Relaxed structures: Lu4Sb2O

In Lu4Sb2O, every Lu atom was replaced by Sc or Y. Each began in the structure of Lu4Sb2O, and the atoms and the lattice relaxed within its symmetry.

Y4Sb2O (I4/mmm), held on the lattice of Lu4Sb2O, relaxed in PBE (VASP):
{"group": "I4/mmm", "cell": {"a": 4.364, "c": 16.883}, "sites": [["O", "2a", 0, 0, 0], ["Sb", "4e", 0, 0, 0.3625], ["Y", "4c", 0, 0.5, 0], ["Y", "4e", 0, 0, 0.1805]]}
